BaO4IBr (Aea2)

This crystal was built from SrO4Cl2 (Ccce) by replacing Cl by Br, then replacing Sr by Ba, then replacing 50% of the Br by I in an ordered pattern.

How was it computed?
The geometry is from r2SCAN (500 eV cutoff) under symmetry constraints. Single-point runs followed with the hybrid HSE06. Values from PBEsol follow a separate relaxation.

Computing times, on virtual CPUs of a shared AMD EPYC server
Method | k-points | One run
r2SCAN | 4×4×4 | 93 s on 1 CPU
PBEsol | 4×4×4 | 54 s on 1 CPU
r2SCAN+D3(BJ)-ATM | 4×4×4 | 58 s on 1 CPU
HSE06 | 2×2×2 | 52 s on 1 CPU
DD-r2SCANH | 2×2×2 | 70 s on 1 CPU
One run is the wall time to compute the 14-atom cell from scratch, at fixed geometry with those k-points, plus any analysis of its bands, orbitals and charges, which differs between methods. One run of DD-r2SCANH leaves out the run for its permittivity.

Spin-orbit coupling is left out of the properties listed below, though the crystal holds I. The formation energy's elemental references include the Br2 molecule and the I2 molecule.

What does the calculation predict?
Band gap (eV): r2SCAN gives 1.75, HSE06 gives 2.80, PBEsol gives 1.16
Formation energy (eV/atom): r2SCAN gives −0.995, PBEsol gives −1.001
Volume per atom (Å³): r2SCAN gives 20.46, PBEsol gives 19.54
Mean static permittivity: r2SCAN gives 6.7, PBEsol gives 8.0
Harmonic-mean electron mass (m_e): r2SCAN gives 0.822, PBEsol gives 0.644

In r2SCAN the gap is indirect; the valence edge is mainly O p and I p. The machine-learned potential SevenNet-l3i5 disagrees on the volume per atom, giving 23.17 Å³. The hybrid DD-r2SCANH in a DFT program disagrees on the band gap, giving 4.04 eV.

What is known of its stability?
At 0 K, r2SCAN finds no imaginary vibration at the zone centre, though PBEsol finds it unstable against strain.

Where are the atoms?
The crystal is orthorhombic, Aea2 (No. 41), with a = 6.263 Å, b = 6.474 Å, c = 14.128 Å. Its sites are O 8b (0.152, 0.340, 0.3978), 8b (0.159, 0.163, 0.0981); Br 4a (0, 0, 0.8267); I 4a (0, 0, 0.1815); Ba 4a (0, 0, 0.5001).